Crystal record: ZnPb2 (I4/mcm)

ZnPb2 was built from ZnIn2 (I4/mcm; itself made from Al2Cu by substitution) by replacing In by Pb.

PBE: plane-wave DFT (GPAW), gave the structure
PET-OMAD-S: machine-learned potential, relaxed for itself
LDA: plane-wave DFT (VASP), relaxed for itself

Computing times, on virtual CPUs of a shared server
Method | k-points | One run
PBE (GPAW) | 8×8×8 | 3.1 min on 4 CPUs
LDA (VASP) | 8×8×8 | not given
PET-OMAD-S | n/a | under 1 s on 1 CPU
One run is the wall time to compute the 6-atom cell from scratch, at fixed geometry with those k-points, plus any analysis of its bands, orbitals and charges, which differs between methods.

The density of states is a broadened average over interpolated bands, and can be 20% or more from the value at the Fermi level itself.

Tetragonal, I4/mcm (No. 140), with a = 7.534 Å, c = 5.593 Å
Zn 4a (0, 0, 1/4)
Pb 8h (0.161, 0.339, 0)

Method | Formation energy (eV/atom) | Volume per atom (Å³) | Bulk modulus (GPa) | Density of states at E_F (states/eV per atom)
PBE | 0.058 | 26.45 | n/a | 0.43
PET-OMAD-S | 0.058 | 24.94 | 48 | n/a
LDA | n/a | 24.27 | n/a | 0.41

It has no band gap in PBE.

At 0 K, PET-OMAD-S finds no imaginary vibration in a supercell of 48 atoms. In PBE it is unstable against its elements.